Triclinic Mn3FeCu3O8 from first principles

The starting structure is that of Li3Ni3MnO8 (C2/m), with Mn replaced by Fe, Li replaced by Cu, and Ni replaced by Mn.

Method
VASP relaxed the atoms and the lattice in PBE+U, with PBE PAW potentials (O, Mn_pv, Fe_pv, Cu), a 520 eV cutoff, Gaussian smearing of 0.05 eV, U = 3.9 eV on Mn d, U = 5.3 eV on Fe d and 5×5×5 k-points along the computed cell's own vectors. r2SCAN was run once at that geometry, with no U, from the same starting spins. The spins are collinear and spin–orbit coupling is left out, so no moment has an orbital part. An atom's moment is the part within a sphere round it, so the atoms' moments needn't add up to the cell's. In a test, such moments on V to Ni lay typically 0.2 to 0.4 μB from measured ordered moments. In a test, a search of spin orders like the one below ended with antiparallel spins for three in four known antiferromagnets, and with parallel ones for seven in eight ferromagnets.

Computing times, on virtual CPUs of a shared server
Method | k-points | Work | Runs | Total CPU time
PBE+U (VASP) | 5×5×5 | 1 cell of 15 atoms, relaxed | 9 | 6.2 h
r2SCAN (VASP) | 5×5×5 | 1 cell of 15 atoms, fixed geometry | 1 | 6.2 h
A total includes any relaxation, mostly from another method's geometry, and further runs for band edges, spin states, other properties or references, whose cells and meshes can differ.

The atoms moved far, or the cell changed much in shape, as it relaxed. So its bonds may not be those of the starting structure. The relaxed crystal lies within 0.1 Å of the higher symmetry C2/m. In a test of crystals so near a higher symmetry, about one in twenty had stopped over 1 meV per atom short of its minimum. In a metal, r2SCAN tends to overstate moments. The PBE+U formation energy is against the pure elements, each relaxed by the same method but with no U on Mn or Fe. It includes the fitted corrections of Wang et al. (2021) that the Materials Project uses: −0.687 eV for each O, −1.668 eV for each Mn and −2.256 eV for each Fe. In a test on known compounds, such values lay typically 0.05 eV per atom from measured enthalpies, and over 0.18 in one case of ten. It doesn't show whether the crystal is stable against other compounds.

Structure
The crystal is triclinic (P-1). Its 15-atom cell in extended XYZ format, in Å:
15
Lattice="5.6391 -2.918 0.6787 5.6374 2.9184 0.6938 -3.0203 0.0132 4.7768" pbc="T T T"
O 1.059 0.007 4.121
O 3.645 1.572 4.534
O 6.491 0.008 4.66
O 3.644 -1.555 4.514
O 4.612 1.569 1.635
O 1.765 0.006 1.489
O 4.611 -1.558 1.616
O 7.197 0.007 2.028
Mn 2.82 -1.459 0.339
Mn 0 0 0
Mn 2.819 1.459 0.347
Fe 5.638 0 0.686
Cu 1.309 -1.452 2.728
Cu 1.309 1.466 2.735
Cu -1.51 0.007 2.388

Spin moments in μB, in the same order of atoms:
PBE+U: 0.06 0.03 −0.04 0.03 0.03 −0.04 0.03 0.06 −4.45 −3.82 4.46 4.21 −0.46 0.46 −0.46
r2SCAN: −0.02 0.14 −0.15 0.17 0.17 −0.15 0.14 −0.02 −4.28 −3.68 4.31 4.05 −0.47 −0.50 0.48

Results
Property | Method and value
Net spin moment of the 15-atom cell | PBE+U gives 0.07 μB, r2SCAN gives 0.17 μB
Formation energy | PBE+U gives −1.461 eV/atom
Volume | PBE+U gives 11.29 Å³ per atom

In PBE+U the state given has antiparallel spins that cancel, and no gap or one of under 0.1 eV. Its spins started with sizes of 5 μB on Mn, 5 μB on Fe and 1 μB on Cu. The crystal was first relaxed from a start with parallel spins, and two other patterns of signs were then tried at that geometry. The lower lay 11 meV per atom of Cu, Fe or Mn below the first state, so it was relaxed in its turn and is the one given. The first had antiparallel spins that don't cancel, with a net moment of 16.00 μB for this cell. An order that wasn't tried may lie lower. The relaxation kept the symmetry of the atoms and their starting spins. Any distortions of under 0.02 Å were then averaged out. The crystal started in the space group C2/m and ended in P-1. That change may belong to this one state at 0 K, and need not be seen in a sample.